Relaxed structures: WMoSi4

Films of WMoSi4 with (100) faces were cut to different thicknesses. Each has the bulk's composition, and bare surfaces. Indices refer to the conventional cell of the ordered crystal (Cmmm). On the tetragonal axes of the simpler crystal in which Mo and W aren't told apart, (100) is of the type {110}. The in-plane lattice was held at the bulk's, and all atoms relaxed.

The (100) surface of WMoSi4 (Cmmm), 4.5 Å film, relaxed in LDA:
12
Lattice="4.4967 0 0 0 7.7751 0 0 0 15.2486" pbc="T T F"
Si 2.248 2.608 6.415
Si 2.248 5.167 6.415
Si 0 1.261 6.492
Si 0 6.514 6.492
Mo 0 3.888 6.59
W 2.248 0 6.681
W 2.248 3.888 8.567
Mo 0 0 8.658
Si 2.248 1.279 8.833
Si 0 2.627 8.757
Si 0 5.148 8.757
Si 2.248 6.496 8.833

The (100) surface of WMoSi4 (Cmmm), 6.7 Å film, relaxed in LDA:
18
Lattice="4.4967 0 0 0 7.7751 0 0 0 17.4972" pbc="T T F"
Si 0 1.272 6.485
Si 2.248 2.611 6.493
Si 2.248 5.164 6.493
Si 0 6.503 6.485
W 2.248 0 6.612
Mo 0 3.888 6.6
Mo 0 0 8.749
Si 2.248 1.281 8.749
Si 0 2.608 8.749
W 2.248 3.888 8.749
Si 0 5.167 8.749
Si 2.248 6.494 8.749
W 2.248 0 10.885
Mo 0 3.888 10.898
Si 0 1.272 11.012
Si 2.248 2.611 11.004
Si 2.248 5.164 11.004
Si 0 6.503 11.012

The (100) surface of WMoSi4 (Cmmm), 9.0 Å film, relaxed in LDA:
24
Lattice="4.4967 0 0 0 7.7751 0 0 0 19.7458" pbc="T T F"
Si 0 1.253 6.479
Si 2.248 2.629 6.478
Si 2.248 5.147 6.478
Si 0 6.522 6.479
W 2.248 0 6.612
Mo 0 3.888 6.608
Si 2.248 1.287 8.736
Si 0 2.598 8.732
Si 0 5.177 8.732
Si 2.248 6.488 8.736
Mo 0 0 8.771
W 2.248 3.888 8.762
W 2.248 0 10.983
Si 0 1.29 11.014
Si 2.248 2.601 11.009
Mo 0 3.888 10.974
Si 2.248 5.174 11.009
Si 0 6.485 11.014
Mo 0 0 13.138
W 2.248 3.888 13.134
Si 2.248 1.259 13.267
Si 0 2.635 13.266
Si 0 5.14 13.266
Si 2.248 6.516 13.267
